Relaxed structures: Pt2Ni8Ga

Films of Pt2Ni8Ga were cut with (001) or (100) faces. Each has the bulk's composition, and bare surfaces. Indices refer to the conventional cell of the ordered crystal (C2/m). The in-plane lattice was held at the bulk's, and all atoms relaxed.

The (001) surface of Pt2Ni8Ga (C2/m), 10.9 Å film, spin-polarized, relaxed in r2SCAN:
22
Lattice="6.7223 0.0081 0 -0.9795 3.4861 0 0 0 23.3726" pbc="T T F"
Ni 1.985 0.558 6.672
Pt 4.433 1.246 7.006
Ni 0.123 1.915 7.503
Ni 2.465 2.573 7.894
Ni 4.943 3.27 8.387
Ga 1.517 0.426 9.016
Ni 3.88 1.09 9.412
Ni -0.371 1.776 9.913
Ni 1.974 2.435 10.445
Pt 4.351 3.103 10.879
Ni 1.124 0.316 11.452
Ni 3.438 0.966 11.92
Pt 5.953 1.673 12.494
Ni 1.609 2.333 12.928
Ni 3.954 2.992 13.459
Ni 0.682 0.192 13.961
Ga 3.045 0.856 14.357
Ni 5.362 1.506 14.986
Ni 1.118 2.195 15.479
Ni 3.459 2.853 15.87
Pt 0.129 0.036 16.367
Ni 2.577 0.724 16.7

The (001) surface of Pt2Ni8Ga (C2/m), 10.9 Å film, spin-polarized, relaxed in PBEsol:
22
Lattice="6.6706 0 0 -0.9761 3.4741 0 0 0 23.3726" pbc="T T F"
Ni 1.979 0.556 6.715
Pt 4.399 1.236 7.03
Ni 0.12 1.908 7.5
Ni 2.457 2.564 7.97
Ni 4.891 3.248 8.409
Ga 1.505 0.423 9.019
Ni 3.85 1.082 9.432
Ni -0.381 1.767 9.912
Ni 1.952 2.423 10.458
Pt 4.321 3.088 10.888
Ni 1.117 0.314 11.437
Ni 3.409 0.958 11.935
Pt 5.899 1.657 12.485
Ni 1.597 2.323 12.914
Ni 3.931 2.979 13.461
Ni 0.675 0.19 13.94
Ga 3.02 0.849 14.354
Ni 5.329 1.497 14.964
Ni 1.093 2.181 15.402
Ni 3.429 2.838 15.872
Pt 0.126 0.035 16.343
Ni 2.546 0.715 16.658

The (100) surface of Pt2Ni8Ga (C2/m), 12.3 Å film, spin-polarized, relaxed in r2SCAN:
22
Lattice="3.6211 0 0 0 5.7166 0 0 0 24.6868" pbc="T T F"
Pt 0 4.657 6.519
Ni 1.811 0.607 7.168
Ni 0 2.31 7.557
Ni 1.811 4.03 8.127
Ni 0 0.085 8.718
Ga 1.811 1.815 9.241
Ni 0 3.509 9.738
Ni 1.811 5.234 10.305
Ni 0 1.248 10.884
Ni 1.811 2.922 11.433
Pt 0 4.596 12.003
Pt 1.811 0.746 12.684
Ni 0 2.42 13.254
Ni 1.811 4.094 13.803
Ni 0 0.109 14.382
Ni 1.811 1.834 14.949
Ga 0 3.527 15.446
Ni 1.811 5.257 15.969
Ni 0 1.312 16.56
Ni 1.811 3.032 17.13
Ni 0 4.735 17.519
Pt 1.811 0.686 18.168

The (100) surface of Pt2Ni8Ga (C2/m), 12.3 Å film, spin-polarized, relaxed in PBEsol:
22
Lattice="3.6087 0 0 0 5.6836 0 0 0 24.6868" pbc="T T F"
Pt 0 4.629 6.583
Ni 1.804 0.598 7.195
Ni 0 2.292 7.589
Ni 1.804 3.997 8.166
Ni 0 0.09 8.758
Ga 1.804 1.804 9.265
Ni 0 3.495 9.758
Ni 1.804 5.21 10.323
Ni 0 1.257 10.901
Ni 1.804 2.918 11.454
Pt 0 4.582 12.012
Pt 1.804 0.729 12.675
Ni 0 2.394 13.233
Ni 1.804 4.054 13.786
Ni 0 0.101 14.364
Ni 1.804 1.816 14.929
Ga 0 3.507 15.422
Ni 1.804 5.221 15.929
Ni 0 1.315 16.521
Ni 1.804 3.02 17.098
Ni 0 4.713 17.492
Pt 1.804 0.682 18.104
